Relaxed structures: Ge7Si5

Biaxial strain was applied to Ge7Si5 in the (10-10) plane. Positive strain is tensile. The atoms and the rest of the lattice relaxed, so that the only stress is the imposed one.

Ge7Si5 (P3m1), relaxed in r2SCAN (VASP):
{"group": "P3m1", "cell": {"a": 3.92, "c": 19.438}, "sites": [["Ge", "1a", 0, 0, 0.1447], ["Ge", "1a", 0, 0, 0.3545], ["Ge", "1a", 0, 0, 0.4812], ["Ge", "1a", 0, 0, 0.6858], ["Ge", "1a", 0, 0, 0.8125], ["Ge", "1b", "1/3", "2/3", 0.3101], ["Ge", "1b", "1/3", "2/3", 0.8569], ["Si", "1a", 0, 0, 0.02], ["Si", "1b", "1/3", "2/3", 0.1862], ["Si", "1b", "1/3", "2/3", 0.5226], ["Si", "1b", "1/3", "2/3", 0.6443], ["Si", "1b", "1/3", "2/3", 0.9811]]}

Ge7Si5 (P3m1), relaxed in PBEsol (VASP):
{"group": "P3m1", "cell": {"a": 3.93, "c": 19.48}, "sites": [["Ge", "1a", 0, 0, 0.1444], ["Ge", "1a", 0, 0, 0.3546], ["Ge", "1a", 0, 0, 0.4814], ["Ge", "1a", 0, 0, 0.6856], ["Ge", "1a", 0, 0, 0.8125], ["Ge", "1b", "1/3", "2/3", 0.3098], ["Ge", "1b", "1/3", "2/3", 0.8573], ["Si", "1a", 0, 0, 0.0197], ["Si", "1b", "1/3", "2/3", 0.186], ["Si", "1b", "1/3", "2/3", 0.5229], ["Si", "1b", "1/3", "2/3", 0.6442], ["Si", "1b", "1/3", "2/3", 0.9815]]}

Ge7Si5 (P3m1), relaxed in LAK (VASP):
{"group": "P3m1", "cell": {"a": 3.974, "c": 19.719}, "sites": [["Ge", "1a", 0, 0, 0.1445], ["Ge", "1a", 0, 0, 0.3544], ["Ge", "1a", 0, 0, 0.4816], ["Ge", "1a", 0, 0, 0.6852], ["Ge", "1a", 0, 0, 0.8126], ["Ge", "1b", "1/3", "2/3", 0.3096], ["Ge", "1b", "1/3", "2/3", 0.8576], ["Si", "1a", 0, 0, 0.02], ["Si", "1b", "1/3", "2/3", 0.186], ["Si", "1b", "1/3", "2/3", 0.5231], ["Si", "1b", "1/3", "2/3", 0.6436], ["Si", "1b", "1/3", "2/3", 0.9818]]}

Ge7Si5 (P3m1), -3% biaxial strain in the (10-10) plane, relaxed in r2SCAN (VASP):
{"group": "Cm", "cell": {"a": 6.887, "b": 3.802, "c": 18.854, "beta": 90.01}, "sites": [["Ge", "2a", 0.0021, 0, 0.145], ["Ge", "2a", 0.0025, 0, 0.354], ["Ge", "2a", 0.0027, 0, 0.8131], ["Ge", "2a", 0.0027, 0, 0.4815], ["Ge", "2a", 0.0028, 0, 0.6856], ["Ge", "2a", 0.3306, 0, 0.3102], ["Ge", "2a", 0.3309, 0, 0.8568], ["Si", "2a", 0.0015, 0, 0.0193], ["Si", "2a", 0.3305, 0, 0.982], ["Si", "2a", 0.3308, 0, 0.1854], ["Si", "2a", 0.3314, 0, 0.5221], ["Si", "2a", 0.3315, 0, 0.645]]}

Ge7Si5 (P3m1), -3% biaxial strain in the (10-10) plane, relaxed in PBE (GPAW):
{"group": "Cm", "cell": {"a": 6.983, "b": 3.85, "c": 19.073, "beta": 90.01}, "sites": [["Ge", "2a", 0.0021, 0, 0.1448], ["Ge", "2a", 0.0024, 0, 0.3541], ["Ge", "2a", 0.0025, 0, 0.8132], ["Ge", "2a", 0.003, 0, 0.482], ["Ge", "2a", 0.003, 0, 0.6852], ["Ge", "2a", 0.3304, 0, 0.3101], ["Ge", "2a", 0.3306, 0, 0.857], ["Si", "2a", 0.0014, 0, 0.019], ["Si", "2a", 0.3307, 0, 0.9824], ["Si", "2a", 0.3307, 0, 0.1851], ["Si", "2a", 0.3316, 0, 0.5224], ["Si", "2a", 0.3316, 0, 0.6448]]}

Ge7Si5 (P3m1), -3% biaxial strain in the (10-10) plane, relaxed in PBEsol (VASP):
{"group": "Cm", "cell": {"a": 6.921, "b": 3.812, "c": 18.896, "beta": 90.01}, "sites": [["Ge", "2a", 0.0025, 0, 0.354], ["Ge", "2a", 0.0025, 0, 0.1449], ["Ge", "2a", 0.0026, 0, 0.8132], ["Ge", "2a", 0.0031, 0, 0.6853], ["Ge", "2a", 0.0031, 0, 0.4819], ["Ge", "2a", 0.3301, 0, 0.3101], ["Ge", "2a", 0.3303, 0, 0.8571], ["Si", "2a", 0.0019, 0, 0.0189], ["Si", "2a", 0.3304, 0, 0.9825], ["Si", "2a", 0.3306, 0, 0.1851], ["Si", "2a", 0.3314, 0, 0.6449], ["Si", "2a", 0.3314, 0, 0.5223]]}

Ge7Si5 (P3m1), -1.5% biaxial strain in the (10-10) plane, relaxed in r2SCAN (VASP):
{"group": "Cm", "cell": {"a": 6.833, "b": 3.861, "c": 19.145, "beta": 90.01}, "sites": [["Ge", "2a", 0.0007, 0, 0.3543], ["Ge", "2a", 0.0007, 0, 0.8127], ["Ge", "2a", 0.001, 0, 0.1449], ["Ge", "2a", 0.0014, 0, 0.4813], ["Ge", "2a", 0.0015, 0, 0.6856], ["Ge", "2a", 0.3318, 0, 0.3103], ["Ge", "2a", 0.3318, 0, 0.8567], ["Si", "2a", 0.0008, 0, 0.0197], ["Si", "2a", 0.3323, 0, 0.9814], ["Si", "2a", 0.3323, 0, 0.186], ["Si", "2a", 0.3327, 0, 0.5224], ["Si", "2a", 0.3328, 0, 0.6446]]}

Ge7Si5 (P3m1), -1.5% biaxial strain in the (10-10) plane, relaxed in PBE (GPAW):
{"group": "Cm", "cell": {"a": 6.925, "b": 3.91, "c": 19.368, "beta": 90.01}, "sites": [["Ge", "2a", 0.0009, 0, 0.1446], ["Ge", "2a", 0.0011, 0, 0.3543], ["Ge", "2a", 0.0012, 0, 0.8128], ["Ge", "2a", 0.0014, 0, 0.4817], ["Ge", "2a", 0.0014, 0, 0.6854], ["Ge", "2a", 0.332, 0, 0.31], ["Ge", "2a", 0.3321, 0, 0.8571], ["Si", "2a", 0.0007, 0, 0.0194], ["Si", "2a", 0.3321, 0, 0.1856], ["Si", "2a", 0.3321, 0, 0.9819], ["Si", "2a", 0.3325, 0, 0.5227], ["Si", "2a", 0.3325, 0, 0.6444]]}

Ge7Si5 (P3m1), -1.5% biaxial strain in the (10-10) plane, relaxed in PBEsol (VASP):
{"group": "Cm", "cell": {"a": 6.864, "b": 3.871, "c": 19.188, "beta": 90.0}, "sites": [["Ge", "2a", 0.0013, 0, 0.6855], ["Ge", "2a", 0.0013, 0, 0.8128], ["Ge", "2a", 0.0014, 0, 0.3544], ["Ge", "2a", 0.0014, 0, 0.4816], ["Ge", "2a", 0.0015, 0, 0.1446], ["Ge", "2a", 0.3317, 0, 0.3099], ["Ge", "2a", 0.3317, 0, 0.8572], ["Si", "2a", 0.0013, 0, 0.0194], ["Si", "2a", 0.332, 0, 0.6445], ["Si", "2a", 0.3321, 0, 0.5226], ["Si", "2a", 0.3322, 0, 0.982], ["Si", "2a", 0.3322, 0, 0.1855]]}

Ge7Si5 (P3m1), +1.5% biaxial strain in the (10-10) plane, relaxed in r2SCAN (VASP):
{"group": "Cm", "cell": {"a": 6.751, "b": 3.979, "c": 19.729, "beta": 90.0}, "sites": [["Ge", "2a", 0.3346, 0, 0.1429], ["Ge", "2a", 0.3347, 0, 0.6901], ["Ge", "2a", 0.4988, 0.5, 0.3141], ["Ge", "2a", 0.4989, 0.5, 0.519], ["Ge", "2a", 0.499, 0.5, 0.8555], ["Ge", "2a", 0.4993, 0.5, 0.6454], ["Ge", "2a", 0.4993, 0.5, 0.1877], ["Si", "2a", 0.334, 0, 0.3559], ["Si", "2a", 0.334, 0, 0.4772], ["Si", "2a", 0.3341, 0, 0.019], ["Si", "2a", 0.3342, 0, 0.8136], ["Si", "2a", 0.4991, 0.5, 0.9798]]}

Ge7Si5 (P3m1), +1.5% biaxial strain in the (10-10) plane, relaxed in PBE (GPAW):
{"group": "Cm", "cell": {"a": 6.823, "b": 4.029, "c": 19.958, "beta": 90.0}, "sites": [["Ge", "2a", 0.0004, 0, 0.3144], ["Ge", "2a", 0.0006, 0, 0.5185], ["Ge", "2a", 0.0013, 0, 0.1877], ["Ge", "2a", 0.0014, 0, 0.6452], ["Ge", "2a", 0.0021, 0, 0.8559], ["Ge", "2a", 0.1651, 0.5, 0.6905], ["Ge", "2a", 0.1651, 0.5, 0.1424], ["Si", "2a", 0.0018, 0, 0.98], ["Si", "2a", 0.1646, 0.5, 0.3563], ["Si", "2a", 0.1647, 0.5, 0.4767], ["Si", "2a", 0.1663, 0.5, 0.814], ["Si", "2a", 0.1665, 0.5, 0.0186]]}

Ge7Si5 (P3m1), +1.5% biaxial strain in the (10-10) plane, relaxed in PBEsol (VASP):
{"group": "Cm", "cell": {"a": 6.751, "b": 3.989, "c": 19.772, "beta": 90.0}, "sites": [["Ge", "2a", 0.0002, 0, 0.3142], ["Ge", "2a", 0.0003, 0, 0.5187], ["Ge", "2a", 0.0012, 0, 0.1878], ["Ge", "2a", 0.0013, 0, 0.6451], ["Ge", "2a", 0.0027, 0, 0.8559], ["Ge", "2a", 0.1649, 0.5, 0.1424], ["Ge", "2a", 0.165, 0.5, 0.6905], ["Si", "2a", 0.0023, 0, 0.98], ["Si", "2a", 0.1643, 0.5, 0.3562], ["Si", "2a", 0.1644, 0.5, 0.4767], ["Si", "2a", 0.1667, 0.5, 0.0186], ["Si", "2a", 0.1667, 0.5, 0.8139]]}

Ge7Si5 (P3m1), +3% biaxial strain in the (10-10) plane, relaxed in r2SCAN (VASP):
{"group": "Cm", "cell": {"a": 6.705, "b": 4.037, "c": 20.02, "beta": 90.0}, "sites": [["Ge", "2a", 0.0015, 0, 0.6859], ["Ge", "2a", 0.0015, 0, 0.481], ["Ge", "2a", 0.0021, 0, 0.8121], ["Ge", "2a", 0.0023, 0, 0.3548], ["Ge", "2a", 0.003, 0, 0.1443], ["Ge", "2a", 0.1641, 0.5, 0.3096], ["Ge", "2a", 0.1641, 0.5, 0.8574], ["Si", "2a", 0.0024, 0, 0.0204], ["Si", "2a", 0.164, 0.5, 0.6438], ["Si", "2a", 0.164, 0.5, 0.5232], ["Si", "2a", 0.1655, 0.5, 0.981], ["Si", "2a", 0.1655, 0.5, 0.1865]]}

Ge7Si5 (P3m1), +3% biaxial strain in the (10-10) plane, relaxed in PBE (GPAW):
{"group": "Cm", "cell": {"a": 6.787, "b": 4.089, "c": 20.253, "beta": 90.01}, "sites": [["Ge", "2a", 0.0017, 0, 0.6856], ["Ge", "2a", 0.0017, 0, 0.4814], ["Ge", "2a", 0.0023, 0, 0.3549], ["Ge", "2a", 0.0024, 0, 0.8123], ["Ge", "2a", 0.0027, 0, 0.144], ["Ge", "2a", 0.164, 0.5, 0.3094], ["Ge", "2a", 0.1642, 0.5, 0.8577], ["Si", "2a", 0.0022, 0, 0.0202], ["Si", "2a", 0.1641, 0.5, 0.6435], ["Si", "2a", 0.1641, 0.5, 0.5236], ["Si", "2a", 0.1652, 0.5, 0.1862], ["Si", "2a", 0.1654, 0.5, 0.9813]]}

Ge7Si5 (P3m1), +3% biaxial strain in the (10-10) plane, relaxed in PBEsol (VASP):
{"group": "Cm", "cell": {"a": 6.705, "b": 4.048, "c": 20.064, "beta": 90.0}, "sites": [["Ge", "2a", 0.0009, 0, 0.6858], ["Ge", "2a", 0.001, 0, 0.4813], ["Ge", "2a", 0.0023, 0, 0.812], ["Ge", "2a", 0.0024, 0, 0.3551], ["Ge", "2a", 0.0043, 0, 0.1439], ["Ge", "2a", 0.1636, 0.5, 0.8579], ["Ge", "2a", 0.1636, 0.5, 0.3092], ["Si", "2a", 0.0036, 0, 0.0203], ["Si", "2a", 0.1629, 0.5, 0.6435], ["Si", "2a", 0.163, 0.5, 0.5235], ["Si", "2a", 0.1662, 0.5, 0.9813], ["Si", "2a", 0.1663, 0.5, 0.1862]]}

Ge7Si5 (P3m1), +3% biaxial strain in the (10-10) plane, relaxed in LAK (VASP):
{"group": "Cm", "cell": {"a": 6.818, "b": 4.093, "c": 20.31, "beta": 90.01}, "sites": [["Ge", "2a", 0.0012, 0, 0.1441], ["Ge", "2a", 0.0016, 0, 0.3546], ["Ge", "2a", 0.0018, 0, 0.8125], ["Ge", "2a", 0.0019, 0, 0.4817], ["Ge", "2a", 0.002, 0, 0.6853], ["Ge", "2a", 0.1645, 0.5, 0.3093], ["Ge", "2a", 0.1649, 0.5, 0.8579], ["Si", "2a", 0.0011, 0, 0.0202], ["Si", "2a", 0.1648, 0.5, 0.1861], ["Si", "2a", 0.1652, 0.5, 0.9815], ["Si", "2a", 0.1655, 0.5, 0.5236], ["Si", "2a", 0.1655, 0.5, 0.6433]]}

Ge7Si5 (P3m1), +3% biaxial strain in the (10-10) plane, other dimensions held, relaxed in r2SCAN (VASP):
{"group": "Cm", "cell": {"a": 6.789, "b": 4.037, "c": 20.02, "beta": 90.0}, "sites": [["Ge", "2a", 0.0011, 0, 0.1446], ["Ge", "2a", 0.0013, 0, 0.3546], ["Ge", "2a", 0.0013, 0, 0.8123], ["Ge", "2a", 0.0015, 0, 0.4811], ["Ge", "2a", 0.0017, 0, 0.6858], ["Ge", "2a", 0.1651, 0.5, 0.3099], ["Ge", "2a", 0.1651, 0.5, 0.8571], ["Si", "2a", 0.0008, 0, 0.0203], ["Si", "2a", 0.1653, 0.5, 0.981], ["Si", "2a", 0.1653, 0.5, 0.1865], ["Si", "2a", 0.1657, 0.5, 0.5229], ["Si", "2a", 0.1658, 0.5, 0.6439]]}

Ge7Si5 (P3m1), +3% biaxial strain in the (10-10) plane, other dimensions held, relaxed in PBE (GPAW):
{"group": "Cm", "cell": {"a": 6.875, "b": 4.089, "c": 20.253, "beta": 90.0}, "sites": [["Ge", "2a", 0.0009, 0, 0.6855], ["Ge", "2a", 0.001, 0, 0.4816], ["Ge", "2a", 0.0016, 0, 0.3547], ["Ge", "2a", 0.0017, 0, 0.8124], ["Ge", "2a", 0.0021, 0, 0.1442], ["Ge", "2a", 0.1647, 0.5, 0.3095], ["Ge", "2a", 0.1649, 0.5, 0.8576], ["Si", "2a", 0.0017, 0, 0.02], ["Si", "2a", 0.1647, 0.5, 0.6436], ["Si", "2a", 0.1647, 0.5, 0.5235], ["Si", "2a", 0.1659, 0.5, 0.1861], ["Si", "2a", 0.1661, 0.5, 0.9814]]}

Ge7Si5 (P3m1), +3% biaxial strain in the (10-10) plane, other dimensions held, relaxed in PBEsol (VASP):
{"group": "Cm", "cell": {"a": 6.807, "b": 4.048, "c": 20.064, "beta": 90.0}, "sites": [["Ge", "2a", 0.0004, 0, 0.6857], ["Ge", "2a", 0.0005, 0, 0.4814], ["Ge", "2a", 0.0015, 0, 0.8123], ["Ge", "2a", 0.0015, 0, 0.3548], ["Ge", "2a", 0.0028, 0, 0.1441], ["Ge", "2a", 0.1647, 0.5, 0.3095], ["Ge", "2a", 0.1647, 0.5, 0.8576], ["Si", "2a", 0.0024, 0, 0.0201], ["Si", "2a", 0.1641, 0.5, 0.6437], ["Si", "2a", 0.1642, 0.5, 0.5234], ["Si", "2a", 0.1665, 0.5, 0.1861], ["Si", "2a", 0.1665, 0.5, 0.9813]]}
